Relaxed structures: In3AsSb2

In In3AsSb2, every In atom was replaced by B or Ga. Each began in the structure of In3AsSb2, and the atoms and the lattice relaxed within its symmetry.

In3AsSb2 (I-4m2), relaxed in PBEsol (VASP):
{"group": "I-4m2", "cell": {"a": 4.519, "c": 19.067}, "sites": [["As", "2c", 0, 0.5, 0.25], ["In", "2a", 0, 0, 0], ["In", "4e", 0, 0, 0.3259], ["Sb", "4f", 0, 0.5, 0.587]]}

B3AsSb2 (I-4m2), relaxed in PBEsol (VASP):
{"group": "I-4m2", "cell": {"a": 3.594, "c": 15.287}, "sites": [["As", "2c", 0, 0.5, 0.25], ["B", "2a", 0, 0, 0], ["B", "4e", 0, 0, 0.3248], ["Sb", "4f", 0, 0.5, 0.5871]]}

B3AsSb2 (I-4m2), relaxed in PBE (SIESTA):
{"group": "I-4m2", "cell": {"a": 3.648, "c": 15.491}, "sites": [["As", "2c", 0, 0.5, 0.25], ["B", "2a", 0, 0, 0], ["B", "4e", 0, 0, 0.3256], ["Sb", "4f", 0, 0.5, 0.5869]]}

Ga3AsSb2 (I-4m2), relaxed in PBE (SIESTA):
{"group": "I-4m2", "cell": {"a": 4.318, "c": 18.22}, "sites": [["As", "2c", 0, 0.5, 0.25], ["Ga", "2a", 0, 0, 0], ["Ga", "4e", 0, 0, 0.3261], ["Sb", "4f", 0, 0.5, 0.5869]]}

Ga3AsSb2 (I-4m2), held on the lattice of In3AsSb2, relaxed in PBEsol (VASP):
{"group": "I-4m2", "cell": {"a": 4.519, "c": 19.067}, "sites": [["As", "2c", 0, 0.5, 0.25], ["Ga", "2a", 0, 0, 0], ["Ga", "4e", 0, 0, 0.3267], ["Sb", "4f", 0, 0.5, 0.5866]]}

Ga3AsSb2 (I-4m2), held on the lattice of In3AsSb2, relaxed in PBE (SIESTA):
{"group": "I-4m2", "cell": {"a": 4.605, "c": 19.455}, "sites": [["As", "2c", 0, 0.5, 0.25], ["Ga", "2a", 0, 0, 0], ["Ga", "4e", 0, 0, 0.3268], ["Sb", "4f", 0, 0.5, 0.5865]]}
